Crystal record: TiRuNiIr (P4mm)

TiRuNiIr was built from TiRuNiAl (P4mm; itself made from RuAl by substitution) by replacing Al by Ir.

We optimised the atoms and lattice with plane-wave PBEsol in VASP, keeping the symmetry. We then ran LAK (VASP) on the result. For comparison we relaxed it with the machine-learned potential PET-OMat-S.

Computing times, on virtual CPUs of a shared server
Method | k-points | One run
PBEsol (VASP) | 11×11×6 | 57 s on 1 CPU
LAK (VASP) | 11×11×6 | 5 min on 1 CPU
PET-OMat-S | n/a | under 1 s on 1 CPU
One run is the wall time to compute the 4-atom cell from scratch, at fixed geometry with those k-points, plus any analysis of its bands, orbitals and charges, which differs between methods.

A machine-learned potential finds that this structure, once disturbed, distorts and gains at least 145 meV per atom. The density of states is a broadened average over interpolated bands, and can be 20% or more from the value at the Fermi level itself. The properties listed below are for a state with no moment on Ni. The Fermi velocity is from interpolated bands, which at times puts it 10 to 20% too low.

Property | Method and value
Formation energy (eV/atom) | PBEsol gives −0.193, PET-OMat-S gives −0.195
Volume per atom (Å³) | PBEsol gives 13.30, PET-OMat-S gives 13.81
Density of states at E_F (states/eV per atom) | PBEsol gives 0.94, LAK gives 0.86
Mean Fermi velocity (10⁵ m/s) | PBEsol gives 2.4, LAK gives 2.4

It has no band gap in PBEsol, and the states at the Fermi level are mainly Ir d and Ru d.

At 0 K, PET-OMat-S finds it unstable against strain.

The crystal is tetragonal (P4mm). Its primitive cell in extended XYZ format, in Å:
4
Lattice="3.1034 0 0 0 3.1034 0 0 0 5.5235" pbc="T T T"
Ir 0 0 2.891
Ti 0 0 5.406
Ni 1.552 1.552 4.162
Ru 1.552 1.552 1.349